Ga3B2N4Sb (Cm)

Ga3B2N4Sb was built from Ga3Al2P4Sb (Cm; itself made from GaP by substitution) by replacing P by N, then replacing Al by B.

How was it computed?
Structure relaxed by r2SCAN in the program VASP. Relaxed separately: PBEsol (VASP).

Computing times, on virtual CPUs of a shared Intel Xeon server
Method | k-points | One run
r2SCAN (VASP) | 11×11×11 | 4.5 min on 16 CPUs
PBEsol (VASP) | 11×11×11 | 3.4 min on 12 CPUs
One run is the wall time to compute the 10-atom cell from scratch, at fixed geometry with those k-points, plus any analysis of its bands, orbitals and charges, which differs between methods.

An atom moved by 1.4 Å as the cell relaxed, so its bonds may not be those that it was built with. The cell's proportions changed by 54% as it relaxed. A machine-learned potential finds that this structure, once disturbed, distorts and gains at least 95 meV per atom. The density of states is a broadened average over interpolated bands, and can be 20% or more from the value at the Fermi level itself.

Where are the atoms?
The crystal is monoclinic, Cm (No. 8), with a = 13.585 Å, b = 2.768 Å, c = 10.161 Å, β = 131.0°. Its sites are B 2a (0.3423, 0, 0.1047), 2a (0.7363, 0, 0.2044); N 2a (0.9874, 0, 0.8531), 2a (0.4314, 0, 0.0838), 2a (0.7876, 0, 0.1113), 2a (0.2029, 0, 0.2289); Ga 2a (0.0118, 0, 0.0697), 2a (0.3205, 0, 0.6299), 2a (0.5889, 0, 0.8609); Sb 2a (0.5908, 0, 0.6033).

What does the calculation predict?
Property | r2SCAN | PBEsol
Formation energy (eV/atom) | −0.287 | −0.278
Volume per atom (Å³) | 14.42 | 13.66
Density of states at E_F (states/eV per atom) | 0.10 | 0.12

It has no band gap in r2SCAN. The machine-learned potential MACE-MPA-0 has no result, as it relaxes the crystal to another structure.